Relaxed structures: RuNiAl3

One point defect at a time was put into RuNiAl3: Al vacancy (next to 2 Al, 4 Ni and 4 Ru); Ru-on-Ni antisite. The perfect cell has 25 atoms. Its lattice was held, and the atoms relaxed.

A neutral Al vacancy (next to 2 Al, 4 Ni and 4 Ru) in RuNiAl3 (I4mm), 25-atom cell, relaxed in PBE (VASP):
{"group": "I4", "cell": {"a": 6.9, "c": 14.05}, "sites": [["Al", "2a", 0, 0, 0.1573], ["Al", "2a", 0, 0, 0.8213], ["Al", "8c", 0.0947, 0.2902, 0.3057], ["Al", "8c", 0.1033, 0.2938, 0.695], ["Al", "8c", 0.1126, 0.3055, 0.5], ["Ni", "2a", 0, 0, 0.6056], ["Ni", "8c", 0.1041, 0.3218, 0.1064], ["Ru", "2a", 0, 0, 0.407], ["Ru", "8c", 0.1029, 0.3057, 0.8949]]}

A neutral Ru-on-Ni antisite in RuNiAl3 (I4mm), 25-atom cell, relaxed in PBE (VASP):
{"group": "I4", "cell": {"a": 6.9, "c": 14.05}, "sites": [["Al", "2a", 0, 0, 0.2025], ["Al", "2a", 0, 0, 0.3993], ["Al", "2a", 0, 0, 0.5911], ["Al", "8c", 0.0995, 0.3071, 0.0926], ["Al", "8c", 0.0995, 0.3013, 0.9], ["Al", "8c", 0.1011, 0.2989, 0.7066], ["Ni", "8c", 0.1082, 0.2986, 0.5054], ["Ru", "2a", 0, 0, 0.0064], ["Ru", "2a", 0, 0, 0.7943], ["Ru", "8c", 0.099, 0.3002, 0.2969]]}
